Crystal record: Sn2PbTeO4Br2 (Amm2)

This crystal was derived from Pb3TeO4Br2 (Amm2) by replacing 66.7% of the Pb by Sn in an ordered pattern.

Method
Structure relaxed by HSE06 in our DFT code. Relaxed separately: r2SCAN (our DFT code) and the machine-learned potential MACE-MPA-0.

Computing times, on virtual CPUs of a shared AMD EPYC server
Method | k-points | One run
HSE06 (our DFT code) | 4×5×5 | 70 s on 2 CPUs
r2SCAN (our DFT code) | 4×5×5 | 54 s on 1 CPU
MS2 (VASP) | 4×5×5 | not given
MS0 (VASP) | 4×5×5 | not given
B3PW91 (VASP) | 2×3×3 | not given
MACE-MPA-0 | n/a | under 1 s on 1 CPU
One run is the wall time to compute the 10-atom cell from scratch, at fixed geometry with those k-points, plus any analysis of its bands, orbitals and charges, which differs between methods.

A machine-learned potential finds that this structure, once disturbed, distorts and gains at least 11 meV per atom. Spin-orbit coupling is left out of the properties listed below, though the crystal holds Pb and Te. The formation energy's elemental references include the Br2 molecule.

Structure
Orthorhombic, Amm2 (No. 38), with a = 5.566 Å, b = 5.500 Å, c = 13.045 Å
O 8f (0.270, 0.263, 0.3951)
Br 2a (0, 0, 0.6470), 2b (1/2, 0, 0.1532)
Te 2b (1/2, 0, 0.8316)
Pb 2a (0, 0, 0.0112)
Sn 2a (0, 0, 0.3026), 2b (1/2, 0, 0.4928)

Properties
Property | Method and value
Band gap (eV) | HSE06 gives 2.14, r2SCAN gives 1.61
Formation energy (eV/atom) | HSE06 gives −1.043, r2SCAN gives −1.196, MACE-MPA-0 gives −1.249
Volume per atom (Å³) | HSE06 gives 19.97, r2SCAN gives 19.90, MACE-MPA-0 gives 20.54
Bulk modulus (GPa) | MACE-MPA-0 gives 48
Harmonic-mean electron mass (m_e) | HSE06 gives 0.488, r2SCAN gives 0.547
Harmonic-mean hole mass (m_e) | HSE06 gives 1.25, r2SCAN gives 1.31

In HSE06 the gap is indirect.

Stability
At 0 K, PBEsol in our DFT code finds no imaginary vibration at the zone centre, though MACE-MPA-0 finds it unstable, with imaginary vibration in a supercell of 80 atoms (down to 50i cm⁻¹).